Relaxed structures: Ba2P7Br

In Ba2P7Br, one P atom in 28 (site 5 of 5) was replaced by Ge or As. All runs used one cell of 40 atoms, in which the atoms and the lattice relaxed.

Ba2P7Br (P21/m), relaxed in HSE06:
{"group": "P2_1/m", "cell": {"a": 6.351, "b": 6.932, "c": 11.967, "beta": 95.58}, "sites": [["Ba", "2e", 0.0709, 0.75, 0.3519], ["Ba", "2e", 0.2873, 0.75, 0.9552], ["Br", "2e", 0.1504, 0.25, 0.913], ["P", "2e", 0.1693, 0.25, 0.2228], ["P", "2e", 0.1695, 0.25, 0.4048], ["P", "2e", 0.4933, 0.75, 0.5542], ["P", "4f", 0.3599, 0.583, 0.689], ["P", "4f", 0.3738, 0.0075, 0.1958]]}

Ge substituting for P (site 5 of 5) in Ba2P7Br (P21/m), 1 in 28, spin-polarized, relaxed in HSE06:
40
Lattice="-6.4127 6.8543 -0.0015 -6.4169 -6.8582 -0.0042 5.1861 0.0039 11.9713" pbc="T T T"
Ba -1.778 -1.691 0.494
Ba -8.304 -1.671 0.554
Br -7.493 -5.181 1.047
Br -7.412 1.729 1.029
Ge -4.203 -3.429 2.176
P -4.258 -0.14 2.337
P -4.245 3.518 2.339
P -10.678 0.034 2.357
P -5.703 -1.713 2.737
P -5.584 5.19 2.685
P -9.115 -0.501 3.729
P -2.693 4.048 3.718
P -2.628 -2.908 3.832
P -2.699 -0.636 3.759
Ba -6.347 1.683 4.191
Ba -0.062 1.714 4.261
P -5.829 -1.713 4.904
P -5.795 5.164 4.852
P -3.7 5.192 5.333
P -3.72 -1.743 5.368
P -3.971 -5.141 6.642
P -3.919 1.731 6.631
P -1.868 -5.142 7.116
P -1.829 1.725 7.135
Ba -7.675 -1.709 7.75
Ba -1.272 -1.735 7.742
P -4.928 0.558 8.219
P -4.927 2.884 8.235
P -4.966 -3.994 8.26
P 1.451 0.549 8.25
P -2.081 -5.146 9.282
P -2.047 1.711 9.303
P -3.407 -3.471 9.632
P -3.381 0.03 9.6
P 3.017 0.028 9.616
P -3.381 3.385 9.627
Br -0.211 -1.72 10.914
Br -0.119 5.152 10.91
Ba -5.795 1.677 11.307
Ba 0.686 1.681 11.441

Ge substituting for P (site 5 of 5) in Ba2P7Br (P21/m), 1 in 28, spin-polarized, relaxed in PBEsol (doubtful):
40
Lattice="-6.3153 6.6352 0.0171 -6.3182 -6.6377 0.0024 5.0835 0.0139 11.7894" pbc="T T T"
Ba -1.764 -1.65 0.524
Ba -8.18 -1.623 0.578
Br -7.401 -4.997 1.014
Br -7.317 1.663 1.015
Ge -4.108 -3.401 2.163
P -4.215 -0.148 2.273
P -10.525 0.107 2.323
P -4.183 3.36 2.311
P -5.66 -1.718 2.72
P -5.542 5.03 2.661
P -2.65 -0.551 3.735
P -8.968 -0.418 3.723
P -2.642 3.895 3.712
P -2.577 -2.856 3.839
Ba -6.264 1.623 4.153
Ba -0.079 1.696 4.189
P -5.765 5.005 4.826
P -5.792 -1.648 4.888
P -3.67 5.049 5.328
P -3.683 -1.661 5.362
P -3.92 -4.972 6.49
P -3.857 1.684 6.492
P -1.814 -4.97 6.974
P -1.766 1.679 7.017
Ba -1.243 -1.666 7.625
Ba -7.553 -1.644 7.667
P -4.925 -3.805 8.108
P -4.884 0.496 8.078
P 1.396 0.484 8.097
P -4.885 2.856 8.09
P -2.039 -4.968 9.144
P -2.007 1.67 9.188
P -3.373 -3.293 9.493
P -3.347 -0.013 9.479
P 2.952 -0.012 9.484
P -3.355 3.342 9.507
Br -0.214 -1.658 10.764
Br -0.114 4.977 10.784
Ba -5.721 1.645 11.12
Ba 0.655 1.638 11.238

Ge substituting for P (site 5 of 5) in Ba2P7Br (P21/m), 1 in 28, spin-polarized, relaxed in r2SCAN:
40
Lattice="-6.4301 6.8449 0.0079 -6.433 -6.8476 0.0017 5.1854 0.0065 11.9711" pbc="T T T"
Ba -1.79 -1.695 0.508
Ba -8.316 -1.673 0.568
Br -7.529 -5.163 1.041
Br -7.442 1.721 1.028
Ge -4.211 -3.435 2.193
P -4.276 -0.133 2.346
P -10.71 0.039 2.372
P -4.262 3.51 2.352
P -5.61 5.184 2.707
P -5.718 -1.716 2.752
P -9.144 -0.485 3.746
P -2.707 4.032 3.731
P -2.639 -2.91 3.844
P -2.711 -0.623 3.769
Ba -6.386 1.683 4.206
Ba -0.075 1.724 4.255
P -5.842 -1.709 4.926
P -5.807 5.161 4.882
P -3.73 -1.735 5.389
P -3.709 5.188 5.356
P -3.995 -5.133 6.634
P -3.945 1.73 6.625
P -1.888 -5.134 7.102
P -1.851 1.725 7.124
Ba -1.264 -1.727 7.746
Ba -7.686 -1.704 7.767
P -4.951 0.545 8.222
P 1.447 0.537 8.247
P -4.95 2.896 8.237
P -4.985 -3.971 8.26
P -2.091 -5.136 9.277
P -2.061 1.712 9.301
P -3.423 -3.457 9.631
P -3.401 0.028 9.606
P 3.014 0.026 9.614
P -3.404 3.388 9.632
Br -0.209 -1.715 10.93
Br -0.129 5.14 10.933
Ba -5.831 1.68 11.319
Ba 0.666 1.685 11.436

As substituting for P (site 5 of 5) in Ba2P7Br (P21/m), 1 in 28, relaxed in HSE06:
40
Lattice="-6.3601 6.9462 -0.0083 -6.367 -6.9524 -0.0206 5.1666 0.0132 11.9334" pbc="T T T"
Ba -8.244 -1.737 0.517
Ba -1.874 -1.733 0.52
Br -7.418 -5.219 1.015
Br -7.404 1.73 1.024
As -4.225 -3.491 2.31
P -10.597 -0.059 2.303
P -4.21 -0.042 2.326
P -4.21 3.523 2.329
P -5.544 5.201 2.648
P -5.576 -1.685 2.656
P -9.034 -0.576 3.674
P -2.657 -0.562 3.709
P -2.654 4.06 3.698
P -2.613 -2.862 3.753
Ba -6.322 1.735 4.182
Ba 0 1.703 4.221
P -5.765 -1.705 4.822
P -5.756 5.2 4.817
P -3.672 -1.699 5.319
P -3.663 5.216 5.305
P -3.903 -5.204 6.589
P -3.88 1.749 6.605
P -1.81 -5.207 7.086
P -1.788 1.751 7.102
Ba -7.598 -1.733 7.704
Ba -1.229 -1.739 7.722
P -4.904 -4.049 8.201
P -4.895 0.581 8.197
P 1.459 0.591 8.218
P -4.897 2.899 8.209
P -2.022 -5.208 9.252
P -2.009 1.743 9.267
P -3.346 -3.524 9.575
P -3.336 0.055 9.569
P 3.017 0.062 9.59
P -3.343 3.421 9.586
Br -0.146 -1.726 10.877
Br -0.135 5.222 10.879
Ba -5.693 1.709 11.323
Ba 0.689 1.746 11.392

As substituting for P (site 5 of 5) in Ba2P7Br (P21/m), 1 in 28, relaxed in r2SCAN:
40
Lattice="-6.3787 6.9354 0.0014 -6.3865 -6.9425 -0.011 5.164 0.0136 11.9355" pbc="T T T"
Ba -8.262 -1.737 0.537
Ba -1.873 -1.731 0.533
Br -7.454 -5.212 1.015
Br -7.438 1.726 1.023
As -4.24 -3.49 2.318
P -10.631 -0.06 2.327
P -4.226 -0.037 2.34
P -4.227 3.514 2.343
P -5.601 -1.682 2.677
P -5.571 5.192 2.671
P -9.065 -0.56 3.7
P -2.673 -0.55 3.725
P -2.668 4.042 3.713
P -2.626 -2.874 3.77
Ba -6.365 1.732 4.194
Ba -0.019 1.707 4.222
P -5.771 5.194 4.85
P -5.781 -1.707 4.851
P -3.683 -1.703 5.342
P -3.673 5.211 5.327
P -3.93 -5.196 6.589
P -3.914 1.748 6.6
P -1.833 -5.198 7.075
P -1.819 1.749 7.092
Ba -7.615 -1.73 7.724
Ba -1.227 -1.735 7.731
P -4.931 -4.028 8.206
P -4.917 0.566 8.204
P 1.452 0.576 8.215
P -4.92 2.911 8.214
P -2.039 -5.201 9.25
P -2.029 1.74 9.267
P -3.372 -3.515 9.581
P -3.361 0.048 9.582
P 3.011 0.057 9.589
P -3.367 3.423 9.596
Br -0.152 -1.724 10.898
Br -0.142 5.211 10.902
Ba -5.734 1.708 11.336
Ba 0.666 1.743 11.392
